Relaxed structures: HfAl3

A uniaxial stress strained HfAl3 along [001]. Positive strain is tensile. The atoms and the rest of the lattice relaxed, so that the only stress is the imposed one.

HfAl3 (I4/mmm), -2% uniaxial strain along [001], relaxed in PBEsol (VASP):
{"group": "C2/m", "cell": {"a": 5.633, "b": 5.634, "c": 8.821, "beta": 108.61}, "sites": [["Al", "4e", 0.25, 0.25, 0], ["Al", "4h", 0, 0.25, 0.5], ["Al", "4i", 0.1253, 0.5, 0.2504], ["Hf", "4i", 0.1193, 0, 0.2384]]}

HfAl3 (I4/mmm), -1% uniaxial strain along [001], relaxed in PBEsol (VASP):
{"group": "C2/m", "cell": {"a": 5.621, "b": 5.622, "c": 8.9, "beta": 108.4}, "sites": [["Al", "4e", 0.25, 0.25, 0], ["Al", "4h", 0, 0.25, 0.5], ["Al", "4i", 0.1251, 0.5, 0.2499], ["Hf", "4i", 0.1195, 0, 0.2387]]}

HfAl3 (I4/mmm), +1% uniaxial strain along [001], relaxed in PBEsol (VASP):
{"group": "C2/m", "cell": {"a": 5.6, "b": 5.6, "c": 9.059, "beta": 108.0}, "sites": [["Al", "4e", 0.25, 0.25, 0], ["Al", "4h", 0, 0.25, 0.5], ["Al", "4i", 0.1245, 0.5, 0.2489], ["Hf", "4i", 0.1198, 0, 0.2395]]}

HfAl3 (I4/mmm), +2% uniaxial strain along [001], relaxed in PBEsol (VASP):
{"group": "C2/m", "cell": {"a": 5.591, "b": 5.591, "c": 9.138, "beta": 107.81}, "sites": [["Al", "4e", 0.25, 0.25, 0], ["Al", "4h", 0, 0.25, 0.5], ["Al", "4i", 0.1243, 0.5, 0.2484], ["Hf", "4i", 0.12, 0, 0.2399]]}

HfAl3 (I4/mmm), +2% uniaxial strain along [001], other dimensions held, relaxed in PBEsol (VASP):
{"group": "C2/m", "cell": {"a": 5.61, "b": 5.61, "c": 9.141, "beta": 107.86}, "sites": [["Al", "4e", 0.25, 0.25, 0], ["Al", "4h", 0, 0.25, 0.5], ["Al", "4i", 0.1242, 0.5, 0.2484], ["Hf", "4i", 0.12, 0, 0.2397]]}
